Relaxed structures from a DFT study of Au on Ge's site in GeSi (F-43m)

They can include metastable forms and reference structures, such as a clean host or a free molecule. Learned potentials proposed many of the starting structures, and made any amorphous part.

A periodic cell (AuGe63Si64, charge -1), relaxed in r2SCAN:
128
Lattice="-11.0936 0 11.0936 0 11.0936 11.0936 -11.0936 11.0936 0" pbc="T T T"
Ge -8.385 11.111 2.726
Ge -0.014 2.809 2.801
Ge -2.789 5.569 2.783
Ge -5.576 8.341 2.766
Ge -13.856 11.084 2.777
Si -4.168 4.166 4.165
Si -6.943 6.941 4.16
Si -9.718 9.711 4.152
Si -12.497 12.496 4.169
Ge -11.094 5.548 5.545
Ge -0.003 5.543 5.539
Ge -8.325 8.333 5.547
Ge -11.101 11.101 5.541
Ge -2.783 2.785 5.563
Ge -5.552 5.556 5.551
Ge -2.777 8.339 5.561
Si -6.941 4.165 6.935
Si -9.709 6.938 6.931
Si -4.161 6.942 6.942
Si -12.484 9.714 6.932
Si -6.927 9.713 6.935
Si -15.269 12.488 6.939
Si -9.71 12.482 6.931
Si -12.484 15.264 6.941
Ge -5.569 2.772 8.334
Ge -8.321 5.557 8.325
Ge -11.098 8.325 8.319
Ge -5.53 8.34 8.334
Ge -13.876 11.098 8.319
Ge -8.318 11.1 8.32
Ge -11.094 13.872 8.321
Ge -13.862 16.655 8.334
Si -9.713 4.165 9.703
Si -12.485 6.939 9.708
Si -6.926 6.943 9.709
Si -15.264 9.712 9.706
Si -9.706 9.711 9.705
Si -4.127 9.724 9.722
Si -18.065 12.464 9.702
Si -12.484 12.482 9.704
Si -6.926 12.482 9.709
Si -15.259 15.257 9.706
Si -9.703 15.259 9.705
Si -12.463 18.052 9.708
Ge -8.377 2.737 11.102
Ge -13.852 2.778 11.079
Ge -11.101 5.549 11.096
Ge -5.547 5.549 11.097
Ge -13.876 8.326 11.094
Ge -8.318 8.327 11.097
Ge -16.66 11.095 11.091
Ge -11.096 11.097 11.094
Ge -5.534 11.102 11.099
Ge -13.871 13.868 11.094
Ge -8.318 13.87 11.093
Ge -11.092 16.648 11.093
Ge -13.812 19.458 11.118
Si -12.501 4.179 12.492
Si -15.272 6.947 12.484
Si -9.71 6.938 12.479
Si -18.071 9.711 12.458
Si -12.484 9.709 12.482
Si -6.926 9.715 12.48
Si -20.945 12.49 12.473
Si -15.262 12.476 12.475
Si -9.705 12.482 12.481
Si -4.142 12.489 12.484
Si -18.047 15.239 12.465
Si -12.48 15.258 12.477
Si -6.935 15.262 12.481
Si -15.236 18.04 12.47
Si -9.71 18.052 12.469
Si -12.419 20.852 12.514
Ge -8.32 5.542 13.858
Ge -11.095 8.325 13.871
Ge -13.872 11.096 13.868
Ge -8.318 11.097 13.87
Ge -16.655 13.862 13.859
Ge -11.095 13.869 13.867
Ge -5.548 13.87 13.862
Ge -13.867 16.645 13.866
Ge -8.331 16.653 13.858
Ge -16.627 19.417 13.86
Ge -11.111 19.404 13.882
Si -18.05 12.471 15.233
Si -15.256 15.247 15.245
Si -18.02 18.026 15.239
Si -12.488 6.947 15.264
Si -15.265 9.712 15.254
Si -9.704 9.709 15.257
Si -12.479 12.479 15.256
Si -6.931 12.486 15.256
Si -20.803 15.268 15.261
Si -9.707 15.26 15.251
Si -12.48 18.017 15.265
Si -15.249 20.807 15.254
Ge -16.642 11.105 16.641
Ge -11.091 11.096 16.648
Ge -5.54 11.092 16.632
Ge -19.414 13.864 16.632
Ge -13.866 13.868 16.642
Ge -8.328 13.868 16.642
Ge -16.634 16.64 16.633
Ge -19.401 19.408 16.63
Ge -13.867 19.414 16.638
Si -12.464 9.71 18.047
Si -15.231 12.473 18.041
Si -9.705 12.479 18.04
Si -18.016 15.244 18.02
Si -12.475 15.263 18.015
Si -20.79 18 17.993
Si -15.248 18.026 18.027
Si -18.011 20.8 18.009
Ge -16.625 13.864 19.414
Ge -11.103 13.883 19.403
Ge -19.402 16.633 19.4
Ge -13.863 16.634 19.411
Ge -22.147 19.377 19.371
Ge -16.639 19.408 19.407
Ge -19.414 22.144 19.391
Ge -13.806 11.117 19.461
Si -15.248 15.257 20.808
Si -18.014 18.011 20.797
Si -20.811 20.772 20.752
Si -12.404 12.514 20.854
Ge -19.419 19.403 22.133
Au -22.143 22.128 22.131
Ge -16.634 16.637 22.181

A periodic cell (AuGe63Si64, charge +1), relaxed in r2SCAN:
128
Lattice="-11.0936 0 11.0936 0 11.0936 11.0936 -11.0936 11.0936 0" pbc="T T T"
Au -0.023 0.008 0.02
Ge -5.548 5.549 0.004
Ge -8.33 8.337 0.007
Ge -2.772 5.538 2.77
Ge -8.317 5.551 2.773
Ge -11.093 8.319 2.779
Ge -5.543 8.316 2.772
Ge -8.311 11.086 2.781
Ge -11.091 13.856 2.766
Si -4.157 4.153 4.158
Si -6.931 6.935 4.159
Si -9.708 9.708 4.164
Si -12.475 12.473 4.159
Ge -5.549 0.009 5.548
Ge -8.317 2.777 5.538
Ge -11.084 5.547 5.547
Ge -5.543 5.544 5.543
Ge -0.006 5.55 5.547
Ge -13.863 8.323 5.55
Ge -8.318 8.317 5.547
Ge -2.775 8.316 5.54
Ge -11.091 11.092 5.55
Ge -5.547 11.083 5.545
Ge -13.861 13.866 5.546
Ge -8.323 13.865 5.548
Si -6.931 4.157 6.931
Si -9.706 6.934 6.934
Si -4.16 6.935 6.93
Si -12.477 9.708 6.938
Si -6.933 9.705 6.932
Si -15.248 12.479 6.935
Si -9.705 12.478 6.937
Si -12.477 15.254 6.936
Ge -8.32 0.014 8.316
Ge -5.54 2.776 8.318
Ge -13.866 5.546 8.32
Ge -8.316 5.544 8.315
Ge -2.773 5.551 8.317
Ge -16.64 8.325 8.325
Ge -11.092 8.318 8.321
Ge -5.547 8.318 8.317
Ge -0.009 8.336 8.325
Ge -13.862 11.095 8.323
Ge -8.318 11.089 8.319
Ge -2.781 11.086 8.307
Ge -11.091 13.866 8.32
Ge -5.548 13.866 8.322
Ge -8.324 16.642 8.324
Si -9.707 4.16 9.705
Si -12.478 6.932 9.707
Si -6.935 6.934 9.704
Si -15.248 9.709 9.71
Si -9.706 9.705 9.705
Si -4.163 9.709 9.705
Si -18.02 12.482 9.707
Si -12.476 12.482 9.709
Si -6.936 12.478 9.705
Si -15.247 15.255 9.708
Si -9.709 15.254 9.709
Si -12.478 18.031 9.71
Ge -8.317 2.773 11.089
Ge -11.093 5.542 11.092
Ge -5.548 5.547 11.084
Ge -13.865 8.317 11.093
Ge -8.321 8.319 11.091
Ge -2.778 8.32 11.092
Ge -16.637 11.094 11.094
Ge -11.092 11.09 11.092
Ge -5.548 11.093 11.09
Ge -13.864 13.866 11.093
Ge -8.319 13.867 11.091
Ge -2.764 13.853 11.088
Ge -11.094 16.642 11.094
Si -12.476 4.152 12.474
Si -15.25 6.93 12.479
Si -9.708 6.933 12.476
Si -18.021 9.71 12.481
Si -12.48 9.705 12.478
Si -6.938 9.709 12.475
Si -20.774 12.478 12.485
Si -15.249 12.479 12.479
Si -9.708 12.482 12.475
Si -4.158 12.473 12.474
Si -18.019 15.259 12.488
Si -12.478 15.253 12.478
Si -6.936 15.255 12.477
Si -15.26 18.02 12.489
Si -9.711 18.031 12.479
Si -12.492 20.785 12.493
Ge -8.322 5.546 13.865
Ge -11.095 8.317 13.863
Ge -5.55 8.323 13.863
Ge -13.868 11.09 13.864
Ge -8.322 11.095 13.861
Ge -16.637 13.864 13.863
Ge -11.093 13.867 13.863
Ge -5.545 13.866 13.861
Ge -13.865 16.638 13.864
Ge -13.869 22.182 13.869
Si -12.481 6.931 15.248
Si -9.71 9.709 15.245
Si -12.481 12.48 15.245
Si -6.934 12.48 15.246
Si -9.708 15.255 15.246
Si -15.253 9.706 15.251
Si -18.018 12.493 15.261
Si -20.793 15.257 15.258
Si -15.255 15.255 15.254
Si -18.028 18.028 15.256
Si -12.49 18.019 15.261
Si -15.264 20.793 15.264
Ge -8.327 8.325 16.638
Ge -11.095 11.095 16.631
Ge -13.864 13.864 16.635
Ge -16.642 16.639 16.64
Si -12.482 9.71 18.016
Si -15.263 12.494 18.015
Si -9.709 12.482 18.014
Si -18.029 15.256 18.028
Si -12.489 15.26 18.017
Si -20.795 18.03 18.029
Si -15.258 18.028 18.027
Si -18.025 20.795 18.024
Ge -11.089 13.867 19.406
Si -12.482 12.476 20.768
Si -15.258 15.257 20.792
Si -18.031 18.032 20.794
Si -20.8 20.824 20.794

A periodic cell (AuGe63Si64, charge -2, atomic moments summing to 0.5 μB), relaxed in r2SCAN:
128
Lattice="-11.0936 0 11.0936 0 11.0936 11.0936 -11.0936 11.0936 0" pbc="T T T"
Si -9.705 9.713 4.139
Si -12.481 12.489 4.144
Si -4.161 4.161 4.161
Si -6.938 6.935 4.16
Ge -11.1 5.552 5.546
Ge -8.328 8.328 5.542
Ge -11.094 11.098 5.532
Ge -13.865 13.864 5.548
Ge -5.55 5.548 5.55
Si -6.94 4.159 6.938
Si -9.705 6.932 6.932
Si -4.159 6.936 6.937
Si -12.479 9.711 6.925
Si -6.93 9.706 6.929
Si -15.262 12.484 6.936
Si -9.706 12.482 6.925
Si -12.482 15.259 6.934
Ge -8.332 5.54 8.331
Ge -11.096 8.321 8.317
Ge -5.543 8.328 8.327
Ge -13.871 11.092 8.319
Ge -8.317 11.098 8.317
Ge -16.659 13.858 8.335
Ge -11.092 13.868 8.318
Ge -13.861 16.648 8.332
Si -9.714 4.138 9.713
Si -12.481 6.931 9.707
Si -6.933 6.932 9.704
Si -15.264 9.709 9.708
Si -9.705 9.708 9.704
Si -4.14 9.713 9.703
Si -18.063 12.47 9.713
Si -12.484 12.482 9.705
Si -6.924 12.482 9.705
Si -15.26 15.255 9.707
Si -9.705 15.259 9.705
Si -12.47 18.052 9.706
Ge -11.096 5.54 11.096
Ge -5.547 5.552 11.099
Ge -13.872 8.321 11.093
Ge -8.318 8.322 11.095
Ge -16.658 11.094 11.096
Ge -11.095 11.095 11.094
Ge -5.532 11.098 11.093
Ge -19.443 13.846 11.131
Ge -13.872 13.867 11.098
Ge -8.319 13.868 11.091
Ge -11.093 16.648 11.093
Ge -13.839 19.445 11.115
Si -12.444 20.876 12.442
Si -12.483 4.147 12.482
Si -15.262 6.936 12.484
Si -9.708 6.931 12.48
Si -18.06 9.71 12.475
Si -12.485 9.708 12.484
Si -6.925 9.711 12.478
Si -20.859 12.45 12.474
Si -15.265 12.48 12.481
Si -9.706 12.483 12.483
Si -4.144 12.49 12.48
Si -18.029 15.252 12.469
Si -12.48 15.259 12.479
Si -6.934 15.259 12.481
Si -15.242 18.037 12.464
Si -9.706 18.052 12.47
Ge -11.116 19.446 13.838
Ge -13.864 5.549 13.864
Ge -16.654 8.334 13.861
Ge -11.093 8.321 13.871
Ge -19.427 11.132 13.859
Ge -13.872 11.098 13.872
Ge -8.32 11.092 13.87
Ge -22.158 13.87 13.865
Ge -16.647 13.874 13.87
Ge -11.098 13.868 13.871
Ge -5.548 13.865 13.864
Ge -19.412 16.635 13.867
Ge -8.332 16.648 13.861
Ge -13.866 16.652 13.865
Ge -16.629 19.415 13.864
Ge -13.857 22.168 13.856
Si -15.249 15.257 15.249
Si -18.025 18.029 15.246
Si -12.465 18.037 15.241
Si -15.251 20.816 15.25
Si -12.485 6.936 15.261
Si -15.26 9.707 15.259
Si -9.709 9.709 15.263
Si -18.024 12.474 15.254
Si -12.482 12.48 15.264
Si -6.937 12.484 15.261
Si -20.812 15.26 15.257
Si -9.707 15.255 15.259
Ge -16.642 11.103 16.642
Ge -19.411 13.872 16.631
Ge -13.87 13.874 16.646
Ge -22.181 16.64 16.637
Ge -16.638 16.642 16.638
Ge -19.408 19.409 16.642
Ge -13.865 19.416 16.627
Ge -16.636 22.182 16.635
Ge -13.861 8.334 16.653
Ge -11.097 11.094 16.657
Ge -8.336 13.858 16.657
Si -15.255 12.474 18.022
Si -18.027 15.251 18.026
Si -12.47 15.252 18.029
Si -20.809 18.018 18.016
Si -15.246 18.03 18.023
Si -18.017 20.808 18.016
Si -12.475 9.71 18.06
Si -9.714 12.47 18.063
Ge -13.86 11.133 19.426
Ge -11.132 13.845 19.442
Ge -16.631 13.873 19.41
Ge -19.409 16.645 19.408
Ge -13.868 16.635 19.411
Ge -22.142 19.41 19.41
Ge -16.642 19.409 19.407
Ge -19.415 22.137 19.415
Si -15.257 15.261 20.811
Si -18.017 18.018 20.808
Si -20.812 20.8 20.812
Si -12.474 12.45 20.858
Ge -19.411 19.41 22.141
Au -22.145 22.183 22.145
Ge -13.865 13.87 22.156
Ge -16.638 16.64 22.18

A periodic cell (AuGe63Si64, atomic moments summing to 0.5 μB), relaxed in r2SCAN:
128
Lattice="-11.0936 0 11.0936 0 11.0936 11.0936 -11.0936 11.0936 0" pbc="T T T"
Ge -2.779 0.002 2.777
Ge -2.773 5.545 2.772
Ge -8.326 5.557 2.77
Ge -11.094 8.345 2.758
Ge -5.551 8.323 2.772
Si -4.161 4.16 4.16
Si -6.935 6.936 4.16
Si -9.706 9.714 4.16
Si -12.482 12.487 4.16
Ge -5.546 0.006 5.544
Ge -5.548 5.546 5.547
Ge -11.09 5.552 5.547
Ge -13.861 8.326 5.543
Ge -8.322 8.321 5.547
Ge -11.096 11.098 5.544
Ge -5.549 11.091 5.547
Ge -2.774 2.777 5.551
Si -6.936 4.158 6.935
Si -9.706 6.934 6.935
Si -4.161 6.936 6.933
Si -12.477 9.711 6.935
Si -6.934 9.707 6.932
Si -15.256 12.483 6.937
Si -9.707 12.481 6.933
Si -12.481 15.26 6.937
Ge -5.551 2.774 8.326
Ge -13.866 5.546 8.32
Ge -8.324 5.542 8.323
Ge -2.772 5.556 8.325
Ge -16.638 8.321 8.319
Ge -11.094 8.32 8.321
Ge -5.548 8.321 8.32
Ge -13.866 11.097 8.322
Ge -8.319 11.095 8.319
Ge -11.093 13.869 8.319
Si -9.713 4.153 9.711
Si -12.48 6.933 9.708
Si -6.936 6.934 9.705
Si -15.253 9.709 9.708
Si -9.707 9.71 9.705
Si -4.162 9.713 9.704
Si -18.038 12.476 9.709
Si -12.48 12.484 9.708
Si -6.933 12.482 9.706
Si -15.253 15.258 9.709
Si -9.709 15.257 9.707
Si -12.473 18.044 9.707
Au -11.079 0.007 11.078
Ge -16.64 5.55 11.093
Ge -11.096 5.544 11.095
Ge -5.548 5.552 11.09
Ge -13.868 8.32 11.094
Ge -8.322 8.321 11.092
Ge -2.76 8.345 11.093
Ge -16.643 11.095 11.093
Ge -11.095 11.094 11.093
Ge -5.545 11.097 11.094
Ge -19.43 13.853 11.101
Ge -13.868 13.869 11.095
Ge -8.32 13.87 11.092
Ge -11.094 16.648 11.092
Si -12.481 4.154 12.48
Si -15.256 6.935 12.482
Si -9.709 6.934 12.478
Si -18.035 9.711 12.477
Si -12.483 9.709 12.481
Si -6.937 9.711 12.476
Si -20.813 12.469 12.498
Si -15.255 12.48 12.479
Si -9.709 12.485 12.478
Si -4.162 12.487 12.48
Si -18.027 15.255 12.482
Si -12.478 15.257 12.477
Si -6.938 15.261 12.479
Si -15.249 18.034 12.479
Si -9.708 18.044 12.471
Si -12.482 20.844 12.479
Ge -8.322 5.546 13.864
Ge -11.096 8.321 13.866
Ge -5.543 8.326 13.861
Ge -19.41 11.101 13.872
Ge -13.869 11.095 13.869
Ge -8.323 11.098 13.864
Ge -22.178 13.867 13.868
Ge -16.64 13.87 13.865
Ge -11.096 13.869 13.867
Ge -5.552 13.871 13.865
Ge -13.863 16.646 13.862
Si -18.026 18.03 15.249
Si -12.48 18.034 15.247
Si -12.483 6.935 15.253
Si -15.256 9.708 15.254
Si -9.709 9.71 15.25
Si -18.019 12.49 15.259
Si -12.48 12.481 15.254
Si -6.938 12.484 15.254
Si -20.802 15.262 15.26
Si -15.253 15.261 15.251
Si -9.709 15.258 15.252
Si -15.26 20.803 15.26
Ge -11.095 5.55 16.639
Ge -13.867 8.324 16.641
Ge -8.321 8.322 16.636
Ge -11.094 11.094 16.64
Ge -19.415 13.87 16.638
Ge -13.867 13.872 16.638
Ge -8.327 13.868 16.643
Ge -16.64 16.645 16.638
Si -12.478 9.711 18.032
Si -15.261 12.49 18.017
Si -9.71 12.476 18.035
Si -18.028 15.258 18.026
Si -12.483 15.255 18.025
Si -20.799 18.026 18.021
Si -15.251 18.031 18.024
Si -18.018 20.799 18.017
Ge -13.873 11.1 19.407
Ge -16.639 13.871 19.413
Ge -11.101 13.852 19.427
Ge -19.415 16.643 19.413
Ge -22.171 19.419 19.408
Ge -19.405 22.175 19.403
Si -12.499 12.466 20.811
Si -15.26 15.262 20.8
Si -18.023 18.026 20.798
Si -20.795 20.808 20.791
Ge -13.868 13.866 22.176
Ge -19.41 19.42 22.169

A periodic cell (AuGe26Si27, charge +1), relaxed in HSE06:
54
Lattice="-8.3202 0 8.3202 0 8.3202 8.3202 -8.3202 8.3202 0" pbc="T T T"
Ge -2.788 0.091 2.786
Ge -2.751 5.489 2.757
Ge -8.303 5.59 2.777
Ge -8.292 11.051 2.769
Ge -5.449 8.266 2.874
Si -4.159 4.148 4.16
Si -6.915 6.923 4.206
Si -9.685 9.722 4.198
Ge -5.536 0.091 5.53
Ge -2.859 8.277 5.462
Ge -5.561 5.487 5.569
Ge -11.09 5.555 5.554
Ge -8.311 8.312 5.569
Ge -11.08 11.118 5.562
Ge -5.553 11.104 5.557
Si -6.959 4.096 6.945
Si -9.691 6.923 6.947
Si -4.199 6.929 6.917
Si -6.939 9.724 6.941
Si -9.695 12.51 6.943
Si -12.446 9.718 6.956
Au -8.33 0.171 8.312
Ge -8.321 5.507 8.321
Ge -13.87 5.597 8.338
Ge -2.759 5.604 8.302
Ge -11.071 8.31 8.328
Ge -5.566 8.313 8.313
Ge -13.882 11.046 8.343
Ge -8.319 11.113 8.323
Si -9.691 4.094 9.686
Si -12.436 6.925 9.725
Si -6.948 6.924 9.691
Si -9.701 9.722 9.701
Si -4.191 9.726 9.679
Si -12.478 12.485 9.716
Si -6.94 12.513 9.699
Si -9.702 15.299 9.738
Si -15.145 9.543 9.833
Ge -5.554 5.554 11.087
Ge -8.326 8.312 11.073
Ge -11.083 11.107 11.086
Ge -5.56 11.116 11.08
Si -9.724 6.931 12.441
Si -6.962 9.728 12.446
Si -12.475 9.747 12.483
Si -15.244 12.487 12.487
Si -9.713 12.498 12.471
Si -12.48 15.238 12.48
Ge -8.336 5.6 13.872
Ge -8.365 11.064 13.859
Si -9.813 9.586 15.128
Si -12.487 12.492 15.248
Si -15.233 15.3 15.247
Ge -11.092 11.057 16.599

A periodic cell (AuGe26Si27, charge -1), relaxed in HSE06:
54
Lattice="-8.3202 0 8.3202 0 8.3202 8.3202 -8.3202 8.3202 0" pbc="T T T"
Ge -11.008 8.324 2.693
Si -6.921 6.944 4.144
Si -9.679 9.717 4.14
Si -4.16 4.16 4.158
Ge -0.02 5.523 5.544
Ge -11.097 5.557 5.546
Ge -5.544 5.551 5.547
Ge -8.313 8.316 5.541
Ge -11.113 11.055 5.531
Ge -5.632 0.003 5.628
Si -6.931 4.158 6.932
Si -9.703 6.941 6.936
Si -4.137 6.944 6.92
Si -6.925 9.71 6.928
Si -9.724 12.442 6.916
Si -12.507 9.713 6.963
Au -8.315 0.096 8.325
Ge -8.319 5.541 8.322
Ge -11.102 8.312 8.326
Ge -5.536 8.313 8.313
Ge -8.322 11.079 8.321
Ge -11.08 13.851 8.306
Ge -5.559 13.854 8.33
Ge -13.866 11.119 8.364
Si -9.581 15.164 9.601
Si -9.71 4.156 9.709
Si -12.506 6.948 9.718
Si -6.934 6.942 9.704
Si -15.253 9.713 9.729
Si -9.716 9.708 9.714
Si -4.135 9.713 9.68
Si -6.919 12.446 9.72
Si -12.472 12.498 9.713
Ge -11.099 5.552 11.088
Ge -5.539 5.562 11.099
Ge -8.327 8.313 11.1
Ge -13.872 8.367 11.096
Ge -16.6 11.127 11.104
Ge -11.1 11.097 11.105
Ge -5.53 11.058 11.106
Ge -8.304 13.844 11.095
Si -9.724 6.943 12.494
Si -12.477 9.693 12.482
Si -6.959 9.716 12.498
Si -15.244 12.498 12.488
Si -9.709 12.496 12.478
Si -12.478 15.278 12.483
Ge -11.088 8.366 13.867
Ge -13.854 11.096 13.86
Ge -8.357 11.119 13.862
Si -9.702 9.707 15.238
Si -12.484 12.495 15.254
Si -15.382 15.163 15.357
Ge -11.09 11.112 16.598

A periodic cell (AuGe26Si27, charge -2, net moment 1 μB), relaxed in HSE06:
54
Lattice="-8.3202 0 8.3202 0 8.3202 8.3202 -8.3202 8.3202 0" pbc="T T T"
Si -6.925 6.941 4.131
Si -9.695 9.715 4.139
Si -4.157 4.169 4.155
Ge -5.547 5.555 5.546
Ge -8.315 8.313 5.535
Ge -11.096 11.079 5.54
Si -6.925 4.146 6.928
Si -9.703 6.933 6.931
Si -4.129 6.94 6.926
Si -12.498 9.712 6.94
Si -6.924 9.708 6.926
Si -9.709 12.48 6.924
Au -8.31 0.049 8.318
Ge -8.316 5.532 8.319
Ge -11.1 8.313 8.32
Ge -5.532 8.313 8.316
Ge -8.317 11.088 8.318
Ge -11.075 13.862 8.337
Ge -13.865 11.094 8.362
Si -9.626 15.231 9.637
Si -9.707 4.145 9.708
Si -12.508 6.942 9.707
Si -6.927 6.933 9.705
Si -15.272 9.695 9.693
Si -9.709 9.708 9.71
Si -4.133 9.713 9.695
Si -12.472 12.484 9.697
Si -6.925 12.484 9.707
Ge -11.09 5.556 11.084
Ge -8.317 8.312 11.1
Ge -13.879 8.368 11.077
Ge -16.595 11.098 11.093
Ge -11.1 11.089 11.107
Ge -5.539 11.08 11.091
Ge -13.857 13.857 11.096
Ge -8.336 13.86 11.082
Ge -11.048 16.612 11.053
Si -9.709 6.939 12.501
Si -12.474 9.676 12.48
Si -6.936 9.713 12.495
Si -15.256 12.483 12.48
Si -9.689 12.481 12.479
Si -12.473 15.264 12.479
Ge -11.072 8.366 13.879
Ge -13.848 11.089 13.854
Ge -8.354 11.091 13.868
Ge -16.618 13.857 13.87
Ge -11.091 13.854 13.862
Ge -13.902 16.611 13.902
Si -9.675 9.687 15.268
Si -12.474 12.481 15.263
Si -15.325 15.228 15.314
Ge -11.082 11.089 16.593
Ge -13.876 13.862 16.613

A periodic cell (AuGe26Si27, charge -3), relaxed in HSE06:
54
Lattice="-8.3202 0 8.3202 0 8.3202 8.3202 -8.3202 8.3202 0" pbc="T T T"
Si -6.94 6.944 4.122
Si -9.716 9.719 4.144
Si -4.162 4.183 4.158
Ge -8.324 8.318 5.536
Ge -2.764 2.791 5.556
Ge -5.556 5.568 5.551
Si -6.926 4.138 6.927
Si -9.709 6.929 6.931
Si -4.128 6.94 6.939
Si -12.496 9.719 6.925
Si -6.931 9.714 6.93
Si -9.701 12.53 6.94
Ge -8.319 5.526 8.321
Ge -11.103 8.319 8.317
Ge -5.537 8.318 8.325
Ge -8.32 11.107 8.32
Au -8.318 16.62 8.324
Ge -13.877 11.071 8.367
Ge -11.077 13.883 8.381
Si -15.31 9.664 9.65
Si -9.713 4.138 9.713
Si -12.516 6.943 9.7
Si -6.929 6.928 9.711
Si -9.708 9.714 9.711
Si -4.144 9.719 9.715
Si -12.483 12.472 9.686
Si -6.941 12.535 9.698
Si -9.682 15.313 9.682
Ge -11.088 5.568 11.085
Ge -8.315 8.317 11.105
Ge -13.896 8.375 11.063
Ge -16.595 11.069 11.082
Ge -11.105 11.089 11.113
Ge -5.56 11.111 11.08
Ge -13.864 13.837 11.099
Ge -8.382 13.888 11.073
Ge -11.098 16.594 11.099
Si -9.702 6.941 12.514
Si -12.477 9.664 12.483
Si -6.924 9.719 12.497
Si -15.278 12.472 12.477
Si -9.675 12.47 12.488
Si -12.479 15.251 12.482
Ge -11.062 8.371 13.899
Ge -13.849 11.089 13.854
Ge -8.364 11.065 13.884
Ge -11.093 13.834 13.865
Ge -16.581 13.884 13.886
Ge -13.861 16.594 13.863
Si -9.644 9.655 15.316
Si -12.472 12.471 15.282
Si -15.28 15.314 15.278
Ge -11.078 11.067 16.595
Ge -13.886 13.886 16.578

A periodic cell (AuGe26Si27, net moment 1 μB), relaxed in HSE06:
54
Lattice="-8.3202 0 8.3202 0 8.3202 8.3202 -8.3202 8.3202 0" pbc="T T T"
Ge -5.556 5.559 0.016
Ge -2.735 0.043 2.737
Ge -5.536 2.76 2.78
Ge -2.761 5.522 2.767
Ge -8.302 5.552 2.778
Ge -5.509 8.318 2.816
Si -4.157 4.157 4.164
Si -6.915 6.932 4.174
Si -9.682 9.716 4.168
Ge -11.096 5.557 5.546
Ge -11.097 11.081 5.548
Ge -5.588 0.044 5.582
Ge -5.549 5.523 5.565
Ge -0.016 5.561 5.555
Ge -8.311 8.311 5.555
Si -6.945 4.127 6.938
Si -9.701 6.933 6.941
Si -4.16 6.941 6.922
Si -6.93 9.715 6.936
Si -9.711 12.473 6.93
Si -12.479 9.713 6.959
Au -8.34 0.135 8.304
Ge -8.32 5.525 8.32
Ge -2.754 5.568 8.308
Ge -11.089 8.312 8.33
Ge -5.548 8.313 8.316
Ge -8.316 11.097 8.325
Ge -13.877 11.078 8.351
Si -9.702 4.127 9.696
Si -12.473 6.933 9.724
Si -6.941 6.934 9.698
Si -9.707 9.716 9.709
Si -4.156 9.721 9.678
Si -12.477 12.491 9.71
Si -6.923 12.475 9.719
Si -9.631 15.23 9.679
Si -15.207 9.629 9.775
Ge -5.548 5.556 11.092
Ge -8.325 8.314 11.09
Ge -16.61 11.086 11.094
Ge -11.096 11.1 11.094
Si -9.72 6.939 12.473
Si -12.483 9.717 12.479
Si -6.961 9.725 12.478
Si -15.25 12.493 12.486
Si -9.714 12.499 12.469
Si -12.482 15.259 12.48
Ge -11.131 8.328 13.826
Ge -13.867 11.101 13.866
Ge -8.368 11.102 13.854
Si -9.765 9.672 15.176
Si -12.491 12.499 15.25
Si -15.3 15.23 15.311
Ge -11.097 11.095 16.592

A periodic cell (AuGe26Si27, charge +1), relaxed in DD-RSH-CAM:
54
Lattice="-8.3202 0 8.3202 0 8.3202 8.3202 -8.3202 8.3202 0" pbc="T T T"
Ge -2.79 0.092 2.788
Ge -2.75 5.486 2.756
Ge -8.305 5.594 2.775
Ge -8.289 11.049 2.767
Ge -5.447 8.267 2.875
Si -4.159 4.147 4.16
Si -6.915 6.922 4.206
Si -9.685 9.723 4.198
Ge -5.534 0.092 5.527
Ge -2.859 8.278 5.462
Ge -5.563 5.484 5.57
Ge -11.089 5.554 5.554
Ge -8.311 8.312 5.569
Ge -11.079 11.12 5.564
Ge -5.554 11.106 5.559
Si -6.961 4.092 6.946
Si -9.691 6.923 6.947
Si -4.2 6.928 6.917
Si -6.94 9.724 6.942
Si -9.695 12.512 6.943
Si -12.445 9.72 6.957
Au -8.328 0.164 8.314
Ge -8.321 5.506 8.321
Ge -13.871 5.599 8.336
Ge -2.759 5.606 8.303
Ge -11.072 8.31 8.328
Ge -5.566 8.313 8.313
Ge -13.883 11.045 8.345
Ge -8.319 11.115 8.324
Si -9.69 4.09 9.685
Si -12.435 6.923 9.726
Si -6.949 6.924 9.69
Si -9.701 9.722 9.701
Si -4.191 9.727 9.678
Si -12.479 12.485 9.714
Si -6.94 12.515 9.699
Si -9.707 15.302 9.74
Si -15.144 9.543 9.834
Ge -5.554 5.554 11.086
Ge -8.327 8.312 11.073
Ge -11.081 11.108 11.085
Ge -5.561 11.117 11.079
Si -9.725 6.93 12.44
Si -6.962 9.729 12.446
Si -12.475 9.751 12.484
Si -15.246 12.488 12.487
Si -9.711 12.499 12.471
Si -12.48 15.237 12.48
Ge -8.335 5.603 13.873
Ge -8.37 11.062 13.861
Si -9.812 9.582 15.131
Si -15.23 15.302 15.243
Si -12.487 12.493 15.25
Ge -11.09 11.055 16.596

A periodic cell (AuGe26Si27, charge -1), relaxed in DD-RSH-CAM:
54
Lattice="-8.3202 0 8.3202 0 8.3202 8.3202 -8.3202 8.3202 0" pbc="T T T"
Ge -11.008 8.323 2.693
Si -6.921 6.945 4.142
Si -9.679 9.717 4.139
Si -4.16 4.162 4.158
Ge -0.02 5.524 5.544
Ge -11.097 5.558 5.546
Ge -5.545 5.552 5.547
Ge -8.312 8.315 5.541
Ge -11.114 11.054 5.53
Ge -5.631 0.003 5.628
Si -6.931 4.155 6.932
Si -9.702 6.941 6.937
Si -4.136 6.945 6.919
Si -6.925 9.711 6.928
Si -9.726 12.441 6.915
Si -12.508 9.713 6.963
Au -8.315 0.089 8.325
Ge -8.319 5.539 8.322
Ge -11.102 8.312 8.327
Ge -5.536 8.313 8.313
Ge -8.322 11.08 8.321
Ge -11.081 13.852 8.306
Ge -5.56 13.855 8.33
Ge -13.866 11.119 8.367
Si -9.585 15.164 9.605
Si -9.71 4.154 9.709
Si -12.507 6.949 9.718
Si -6.935 6.942 9.704
Si -15.256 9.711 9.726
Si -9.716 9.708 9.714
Si -4.134 9.713 9.679
Si -6.918 12.446 9.721
Si -12.472 12.499 9.714
Ge -11.099 5.553 11.087
Ge -5.539 5.564 11.099
Ge -8.327 8.313 11.101
Ge -13.874 8.37 11.093
Ge -16.597 11.127 11.104
Ge -11.101 11.096 11.106
Ge -5.529 11.057 11.107
Ge -8.304 13.845 11.095
Si -9.724 6.944 12.495
Si -12.477 9.69 12.482
Si -6.959 9.716 12.499
Si -15.243 12.499 12.488
Si -9.709 12.496 12.479
Si -12.477 15.281 12.484
Ge -11.086 8.369 13.87
Ge -13.853 11.095 13.86
Ge -8.36 11.118 13.864
Si -9.699 9.704 15.242
Si -12.484 12.496 15.254
Si -15.378 15.164 15.353
Ge -11.089 11.111 16.595
